Relaxed structures: BaPtAs

Films of BaPtAs with (001) faces were cut to different thicknesses. Each has the bulk's composition, and bare surfaces. Indices refer to the conventional cell of the ordered crystal (P213). The in-plane lattice was held at the bulk's, and all atoms relaxed.

The (001) surface of BaPtAs (P213), 6.8 Å film, relaxed in PBE (VASP):
12
Lattice="6.8223 0 0 0 6.8223 0 0 0 18.749" pbc="T T F"
As 1.355 1.089 6.381
Ba 2.504 4.165 6.895
Pt 6.547 2.508 7.472
Pt 2.838 0.776 8.264
Ba 5.929 6.063 8.312
As 4.537 2.455 8.867
As 2.285 5.866 9.882
Ba 0.893 2.652 10.437
Pt 3.985 4.187 10.485
Pt 0.275 5.919 11.277
Ba 4.318 0.754 11.854
As 5.467 4.5 12.368

The (001) surface of BaPtAs (P213), 10.2 Å film, relaxed in PBE (VASP):
18
Lattice="6.8223 0 0 0 6.8223 0 0 0 22.1608" pbc="T T F"
As 1.238 1.149 6.421
Ba 2.594 4.104 6.824
Pt 6.397 2.577 7.423
Pt 2.741 0.68 8.28
Ba 5.997 6.042 8.354
As 4.453 2.359 8.841
As 2.221 5.71 9.857
Ba 0.828 2.652 10.342
Pt 3.993 4.111 10.504
Pt 0.582 6.123 11.657
Ba 4.239 0.759 11.818
As 5.632 4.523 12.303
As 1.042 1.052 13.319
Ba 2.586 4.192 13.807
Pt 6.152 2.732 13.881
Pt 2.986 0.834 14.738
Ba 6.005 6.13 15.337
As 4.649 2.262 15.74

The (001) surface of BaPtAs (P213), 13.6 Å film, relaxed in PBE (VASP):
24
Lattice="6.8223 0 0 0 6.8223 0 0 0 25.5726" pbc="T T F"
As 1.243 1.194 6.419
Ba 2.659 4.102 6.84
Pt 6.39 2.621 7.406
Pt 2.731 0.682 8.274
Ba 6.028 6.048 8.344
As 4.488 2.315 8.869
As 2.239 5.713 9.865
Ba 0.811 2.672 10.327
Pt 4.012 4.113 10.473
Pt 0.634 6.163 11.711
Ba 4.206 0.764 11.819
As 5.66 4.547 12.24
As 1.162 1.135 13.332
Ba 2.616 4.175 13.753
Pt 6.188 2.752 13.862
Pt 2.811 0.702 15.1
Ba 6.011 6.083 15.246
As 4.583 2.302 15.708
As 2.334 5.726 16.703
Ba 0.794 2.637 17.229
Pt 4.091 4.093 17.299
Pt 0.432 6.032 18.167
Ba 4.164 0.691 18.733
As 5.579 4.605 19.153
